Relaxed structures: TaN

Hydrostatic pressure was applied to TaN. The atoms and the lattice relaxed at each pressure.

TaN (P-62m), relaxed in vdW-DF3-opt2 (Quantum ESPRESSO):
{"group": "P-62m", "cell": {"a": 5.205, "c": 2.91}, "sites": [["N", "3f", 0, 0.393, 0], ["Ta", "1a", 0, 0, 0], ["Ta", "2d", "1/3", "2/3", 0.5]]}

TaN (P-62m), at 2 GPa, relaxed in r2SCAN (our DFT code):
{"group": "P-62m", "cell": {"a": 5.19, "c": 2.904}, "sites": [["N", "3f", 0, 0.3926, 0], ["Ta", "1a", 0, 0, 0], ["Ta", "2d", "1/3", "2/3", 0.5]]}

TaN (P-62m), at 2 GPa, relaxed in PBEsol (our DFT code):
{"group": "P-62m", "cell": {"a": 5.168, "c": 2.891}, "sites": [["N", "3f", 0, 0.3936, 0], ["Ta", "1a", 0, 0, 0], ["Ta", "2d", "1/3", "2/3", 0.5]]}

TaN (P-62m), at 2 GPa, relaxed in vdW-DF3-opt2 (Quantum ESPRESSO):
{"group": "P-62m", "cell": {"a": 5.193, "c": 2.905}, "sites": [["N", "3f", 0, 0.3933, 0], ["Ta", "1a", 0, 0, 0], ["Ta", "2d", "1/3", "2/3", 0.5]]}

TaN (P-62m), at 2 GPa, relaxed in r2SCAN+SOC (our DFT code):
{"group": "P-62m", "cell": {"a": 5.188, "c": 2.903}, "sites": [["N", "3f", 0, 0.3925, 0], ["Ta", "1a", 0, 0, 0], ["Ta", "2d", "1/3", "2/3", 0.5]]}

TaN (P-62m), at 2 GPa, relaxed in HISS (our DFT code):
{"group": "P-62m", "cell": {"a": 5.157, "c": 2.889}, "sites": [["N", "3f", 0, 0.3936, 0], ["Ta", "1a", 0, 0, 0], ["Ta", "2d", "1/3", "2/3", 0.5]]}

TaN (P-62m), at 2 GPa, relaxed in HSE06 (our DFT code):
{"group": "P-62m", "cell": {"a": 5.175, "c": 2.895}, "sites": [["N", "3f", 0, 0.3933, 0], ["Ta", "1a", 0, 0, 0], ["Ta", "2d", "1/3", "2/3", 0.5]]}

TaN (P-62m), at 4 GPa, relaxed in r2SCAN (our DFT code):
{"group": "P-62m", "cell": {"a": 5.179, "c": 2.899}, "sites": [["N", "3f", 0, 0.3928, 0], ["Ta", "1a", 0, 0, 0], ["Ta", "2d", "1/3", "2/3", 0.5]]}

TaN (P-62m), at 4 GPa, relaxed in PBEsol (our DFT code):
{"group": "P-62m", "cell": {"a": 5.157, "c": 2.886}, "sites": [["N", "3f", 0, 0.3939, 0], ["Ta", "1a", 0, 0, 0], ["Ta", "2d", "1/3", "2/3", 0.5]]}

TaN (P-62m), at 4 GPa, relaxed in vdW-DF3-opt2 (Quantum ESPRESSO):
{"group": "P-62m", "cell": {"a": 5.182, "c": 2.899}, "sites": [["N", "3f", 0, 0.3936, 0], ["Ta", "1a", 0, 0, 0], ["Ta", "2d", "1/3", "2/3", 0.5]]}

TaN (P-62m), at 4 GPa, relaxed in r2SCAN+SOC (our DFT code):
{"group": "P-62m", "cell": {"a": 5.177, "c": 2.898}, "sites": [["N", "3f", 0, 0.3928, 0], ["Ta", "1a", 0, 0, 0], ["Ta", "2d", "1/3", "2/3", 0.5]]}

TaN (P-62m), at 4 GPa, relaxed in HISS (our DFT code):
{"group": "P-62m", "cell": {"a": 5.147, "c": 2.885}, "sites": [["N", "3f", 0, 0.3938, 0], ["Ta", "1a", 0, 0, 0], ["Ta", "2d", "1/3", "2/3", 0.5]]}

TaN (P-62m), at 4 GPa, relaxed in HSE06 (our DFT code):
{"group": "P-62m", "cell": {"a": 5.164, "c": 2.89}, "sites": [["N", "3f", 0, 0.3936, 0], ["Ta", "1a", 0, 0, 0], ["Ta", "2d", "1/3", "2/3", 0.5]]}

TaN (P-62m), at 6 GPa, relaxed in r2SCAN (our DFT code):
{"group": "P-62m", "cell": {"a": 5.169, "c": 2.894}, "sites": [["N", "3f", 0, 0.3931, 0], ["Ta", "1a", 0, 0, 0], ["Ta", "2d", "1/3", "2/3", 0.5]]}

TaN (P-62m), at 6 GPa, relaxed in vdW-DF3-opt2 (Quantum ESPRESSO):
{"group": "P-62m", "cell": {"a": 5.171, "c": 2.894}, "sites": [["N", "3f", 0, 0.3938, 0], ["Ta", "1a", 0, 0, 0], ["Ta", "2d", "1/3", "2/3", 0.5]]}

TaN (P-62m), at 6 GPa, relaxed in r2SCAN+SOC (our DFT code):
{"group": "P-62m", "cell": {"a": 5.167, "c": 2.893}, "sites": [["N", "3f", 0, 0.393, 0], ["Ta", "1a", 0, 0, 0], ["Ta", "2d", "1/3", "2/3", 0.5]]}

TaN (P-62m), at 6 GPa, relaxed in HISS (our DFT code):
{"group": "P-62m", "cell": {"a": 5.137, "c": 2.88}, "sites": [["N", "3f", 0, 0.394, 0], ["Ta", "1a", 0, 0, 0], ["Ta", "2d", "1/3", "2/3", 0.5]]}

TaN (P-62m), at 6 GPa, relaxed in HSE06 (our DFT code):
{"group": "P-62m", "cell": {"a": 5.154, "c": 2.886}, "sites": [["N", "3f", 0, 0.3938, 0], ["Ta", "1a", 0, 0, 0], ["Ta", "2d", "1/3", "2/3", 0.5]]}

TaN (P-62m), at 8 GPa, relaxed in r2SCAN (our DFT code):
{"group": "P-62m", "cell": {"a": 5.158, "c": 2.889}, "sites": [["N", "3f", 0, 0.3933, 0], ["Ta", "1a", 0, 0, 0], ["Ta", "2d", "1/3", "2/3", 0.5]]}

TaN (P-62m), at 8 GPa, relaxed in PBEsol (our DFT code):
{"group": "P-62m", "cell": {"a": 5.136, "c": 2.877}, "sites": [["N", "3f", 0, 0.3943, 0], ["Ta", "1a", 0, 0, 0], ["Ta", "2d", "1/3", "2/3", 0.5]]}

TaN (P-62m), at 8 GPa, relaxed in vdW-DF3-opt2 (Quantum ESPRESSO):
{"group": "P-62m", "cell": {"a": 5.161, "c": 2.89}, "sites": [["N", "3f", 0, 0.3941, 0], ["Ta", "1a", 0, 0, 0], ["Ta", "2d", "1/3", "2/3", 0.5]]}

TaN (P-62m), at 8 GPa, relaxed in optB86b-vdW (VASP):
{"group": "P-62m", "cell": {"a": 5.167, "c": 2.894}, "sites": [["N", "3f", 0, 0.3941, 0], ["Ta", "1a", 0, 0, 0], ["Ta", "2d", "1/3", "2/3", 0.5]]}

TaN (P-62m), at 8 GPa, relaxed in r2SCAN+SOC (our DFT code):
{"group": "P-62m", "cell": {"a": 5.156, "c": 2.888}, "sites": [["N", "3f", 0, 0.3933, 0], ["Ta", "1a", 0, 0, 0], ["Ta", "2d", "1/3", "2/3", 0.5]]}

TaN (P-62m), at 8 GPa, relaxed in HISS (our DFT code):
{"group": "P-62m", "cell": {"a": 5.128, "c": 2.876}, "sites": [["N", "3f", 0, 0.3942, 0], ["Ta", "1a", 0, 0, 0], ["Ta", "2d", "1/3", "2/3", 0.5]]}

TaN (P-62m), at 8 GPa, relaxed in HSE06 (our DFT code):
{"group": "P-62m", "cell": {"a": 5.144, "c": 2.881}, "sites": [["N", "3f", 0, 0.394, 0], ["Ta", "1a", 0, 0, 0], ["Ta", "2d", "1/3", "2/3", 0.5]]}

TaN (P-62m), at 8 GPa, relaxed in rev-vdW-DF2 (CP2K):
{"group": "P-62m", "cell": {"a": 5.148, "c": 2.888}, "sites": [["N", "3f", 0, 0.3944, 0], ["Ta", "1a", 0, 0, 0], ["Ta", "2d", "1/3", "2/3", 0.5]]}
